Relaxed structures: LiZnAuSn

Hydrostatic pressure was applied to LiZnAuSn. The atoms and the lattice relaxed at each pressure.

LiZnAuSn (F-43m), unstable to distortion according to a learned potential, relaxed in optB86b-vdW (VASP):
{"group": "F-43m", "cell": {"a": 6.57}, "sites": [["Au", "4d", 0.25, 0.25, 0.75], ["Li", "4c", 0.25, 0.25, 0.25], ["Sn", "4a", 0, 0, 0], ["Zn", "4b", 0, 0, 0.5]]}

LiZnAuSn (F-43m), at 1.5 GPa, relaxed in r2SCAN (our DFT code):
{"group": "F-43m", "cell": {"a": 6.495}, "sites": [["Au", "4d", 0.25, 0.25, 0.75], ["Li", "4c", 0.25, 0.25, 0.25], ["Sn", "4a", 0, 0, 0], ["Zn", "4b", 0, 0, 0.5]]}

LiZnAuSn (F-43m), at 1.5 GPa, relaxed in PBEsol (GPAW):
{"group": "F-43m", "cell": {"a": 6.463}, "sites": [["Au", "4d", 0.25, 0.25, 0.75], ["Li", "4c", 0.25, 0.25, 0.25], ["Sn", "4a", 0, 0, 0], ["Zn", "4b", 0, 0, 0.5]]}

LiZnAuSn (F-43m), at 1.5 GPa, relaxed in optB86b-vdW (VASP):
{"group": "F-43m", "cell": {"a": 6.526}, "sites": [["Au", "4d", 0.25, 0.25, 0.75], ["Li", "4c", 0.25, 0.25, 0.25], ["Sn", "4a", 0, 0, 0], ["Zn", "4b", 0, 0, 0.5]]}

LiZnAuSn (F-43m), at 1.5 GPa, relaxed in r2SCAN+SOC (our DFT code):
{"group": "F-43m", "cell": {"a": 6.482}, "sites": [["Au", "4d", 0.25, 0.25, 0.75], ["Li", "4c", 0.25, 0.25, 0.25], ["Sn", "4a", 0, 0, 0], ["Zn", "4b", 0, 0, 0.5]]}

LiZnAuSn (F-43m), at 1.5 GPa, relaxed in LDA (SIESTA):
{"group": "F-43m", "cell": {"a": 6.397}, "sites": [["Au", "4d", 0.25, 0.25, 0.75], ["Li", "4c", 0.25, 0.25, 0.25], ["Sn", "4a", 0, 0, 0], ["Zn", "4b", 0, 0, 0.5]]}

LiZnAuSn (F-43m), at 3 GPa, relaxed in r2SCAN (our DFT code):
{"group": "F-43m", "cell": {"a": 6.459}, "sites": [["Au", "4d", 0.25, 0.25, 0.75], ["Li", "4c", 0.25, 0.25, 0.25], ["Sn", "4a", 0, 0, 0], ["Zn", "4b", 0, 0, 0.5]]}

LiZnAuSn (F-43m), at 3 GPa, relaxed in PBEsol (GPAW):
{"group": "F-43m", "cell": {"a": 6.428}, "sites": [["Au", "4d", 0.25, 0.25, 0.75], ["Li", "4c", 0.25, 0.25, 0.25], ["Sn", "4a", 0, 0, 0], ["Zn", "4b", 0, 0, 0.5]]}

LiZnAuSn (F-43m), at 3 GPa, relaxed in optB86b-vdW (VASP):
{"group": "F-43m", "cell": {"a": 6.486}, "sites": [["Au", "4d", 0.25, 0.25, 0.75], ["Li", "4c", 0.25, 0.25, 0.25], ["Sn", "4a", 0, 0, 0], ["Zn", "4b", 0, 0, 0.5]]}

LiZnAuSn (F-43m), at 3 GPa, relaxed in r2SCAN+SOC (our DFT code):
{"group": "F-43m", "cell": {"a": 6.446}, "sites": [["Au", "4d", 0.25, 0.25, 0.75], ["Li", "4c", 0.25, 0.25, 0.25], ["Sn", "4a", 0, 0, 0], ["Zn", "4b", 0, 0, 0.5]]}

LiZnAuSn (F-43m), at 3 GPa, relaxed in LDA (SIESTA):
{"group": "F-43m", "cell": {"a": 6.366}, "sites": [["Au", "4d", 0.25, 0.25, 0.75], ["Li", "4c", 0.25, 0.25, 0.25], ["Sn", "4a", 0, 0, 0], ["Zn", "4b", 0, 0, 0.5]]}

LiZnAuSn (F-43m), at 4.5 GPa, relaxed in r2SCAN (our DFT code):
{"group": "F-43m", "cell": {"a": 6.425}, "sites": [["Au", "4d", 0.25, 0.25, 0.75], ["Li", "4c", 0.25, 0.25, 0.25], ["Sn", "4a", 0, 0, 0], ["Zn", "4b", 0, 0, 0.5]]}

LiZnAuSn (F-43m), at 4.5 GPa, relaxed in PBEsol (GPAW):
{"group": "F-43m", "cell": {"a": 6.395}, "sites": [["Au", "4d", 0.25, 0.25, 0.75], ["Li", "4c", 0.25, 0.25, 0.25], ["Sn", "4a", 0, 0, 0], ["Zn", "4b", 0, 0, 0.5]]}

LiZnAuSn (F-43m), at 4.5 GPa, relaxed in optB86b-vdW (VASP):
{"group": "F-43m", "cell": {"a": 6.449}, "sites": [["Au", "4d", 0.25, 0.25, 0.75], ["Li", "4c", 0.25, 0.25, 0.25], ["Sn", "4a", 0, 0, 0], ["Zn", "4b", 0, 0, 0.5]]}

LiZnAuSn (F-43m), at 4.5 GPa, relaxed in r2SCAN+SOC (our DFT code):
{"group": "F-43m", "cell": {"a": 6.413}, "sites": [["Au", "4d", 0.25, 0.25, 0.75], ["Li", "4c", 0.25, 0.25, 0.25], ["Sn", "4a", 0, 0, 0], ["Zn", "4b", 0, 0, 0.5]]}

LiZnAuSn (F-43m), at 4.5 GPa, relaxed in LDA (SIESTA):
{"group": "F-43m", "cell": {"a": 6.339}, "sites": [["Au", "4d", 0.25, 0.25, 0.75], ["Li", "4c", 0.25, 0.25, 0.25], ["Sn", "4a", 0, 0, 0], ["Zn", "4b", 0, 0, 0.5]]}

LiZnAuSn (F-43m), at 6 GPa, relaxed in r2SCAN (our DFT code):
{"group": "F-43m", "cell": {"a": 6.394}, "sites": [["Au", "4d", 0.25, 0.25, 0.75], ["Li", "4c", 0.25, 0.25, 0.25], ["Sn", "4a", 0, 0, 0], ["Zn", "4b", 0, 0, 0.5]]}

LiZnAuSn (F-43m), at 6 GPa, relaxed in PBEsol (GPAW):
{"group": "F-43m", "cell": {"a": 6.365}, "sites": [["Au", "4d", 0.25, 0.25, 0.75], ["Li", "4c", 0.25, 0.25, 0.25], ["Sn", "4a", 0, 0, 0], ["Zn", "4b", 0, 0, 0.5]]}

LiZnAuSn (F-43m), at 6 GPa, relaxed in optB86b-vdW (VASP):
{"group": "F-43m", "cell": {"a": 6.416}, "sites": [["Au", "4d", 0.25, 0.25, 0.75], ["Li", "4c", 0.25, 0.25, 0.25], ["Sn", "4a", 0, 0, 0], ["Zn", "4b", 0, 0, 0.5]]}

LiZnAuSn (F-43m), at 6 GPa, relaxed in r2SCAN+SOC (our DFT code):
{"group": "F-43m", "cell": {"a": 6.382}, "sites": [["Au", "4d", 0.25, 0.25, 0.75], ["Li", "4c", 0.25, 0.25, 0.25], ["Sn", "4a", 0, 0, 0], ["Zn", "4b", 0, 0, 0.5]]}

LiZnAuSn (F-43m), at 6 GPa, relaxed in LDA (SIESTA):
{"group": "F-43m", "cell": {"a": 6.315}, "sites": [["Au", "4d", 0.25, 0.25, 0.75], ["Li", "4c", 0.25, 0.25, 0.25], ["Sn", "4a", 0, 0, 0], ["Zn", "4b", 0, 0, 0.5]]}
